Crystal record: SrCaIr2O6 (C2/m)

This crystal was derived from CaIrO3 (Cmcm) by making a 2 + 2 superlattice of Ca and Sr (001) planes.

How was it computed?
r2SCAN: meta-GGA DFT (our DFT code), gave the structure
HSE06: hybrid DFT (our DFT code), relaxed for itself
PBEsol: plane-wave DFT (our DFT code), relaxed for itself

Computing times, on virtual CPUs of a shared AMD EPYC server
Method | k-points | One run
r2SCAN (our DFT code) | 9×9×2 | 2.9 min on 2 CPUs
r2SCAN (VASP) | 9×9×2 | not given
PBEsol (our DFT code) | 9×9×2 | 1.9 min on 2 CPUs
OFR2 (VASP) | 9×9×2 | not given
r2SCAN (our DFT code, second run) | 9×9×2 | 85 s on 2 CPUs
HSE06 (our DFT code) | 9×9×2 | 2.2 min on 16 CPUs
HSEsol (our DFT code) | 9×9×2 | 2.2 min on 16 CPUs
One run is the wall time to compute the 20-atom cell from scratch, at fixed geometry with those k-points, plus any analysis of its bands, orbitals and charges, which differs between methods.

r2SCAN tends to overstate a metal's moments. HSE06 tends to make a metal's bands too wide and its moments too large, so a GGA is often nearer to measurement. The density of states is a broadened average over interpolated bands, and can be 20% or more from the value at the Fermi level itself. The spins were started parallel, and another order may lie lower.

Where are the atoms?
The crystal is monoclinic, C2/m (No. 12), with a = 9.954 Å, b = 3.204 Å, c = 14.804 Å, β = 90.2°. Its sites are O 4i (0.064, 0, 0.8725), 4i (0.082, 0, 0.3780), 4i (0.622, 0, 0.0231), 4i (0.377, 0, 0.4747), 4i (0.626, 0, 0.2327), 4i (0.382, 0, 0.2802); Sr 4i (0.250, 0, 0.1278); Ca 4i (0.248, 0, 0.6221); Ir 4i (0.003, 0, 0.2552), 2a (0, 0, 0), 2c (0, 0, 1/2).

What is known of its stability?
At 0 K, the machine-learned potential SevenNet-l3i5 finds no imaginary vibration in a supercell of 80 atoms.

What does the calculation predict?
Property | Method and value
Formation energy (eV/atom) | r2SCAN gives −1.867, HSE06 gives −1.685
Spin moment per atom (μB) | r2SCAN gives 0.19, HSE06 gives 0.20, PBEsol gives 0.04
Volume per atom (Å³) | r2SCAN gives 11.81, HSE06 gives 11.74
Density of states within 0.4 eV of E_F (states/eV per atom) | r2SCAN gives 0.32, HSE06 gives 0.11, PBEsol gives 0.49

It has no band gap in r2SCAN, and the states at the Fermi level are mainly Ir d and O p. It has none in HSE06 or HSEsol either.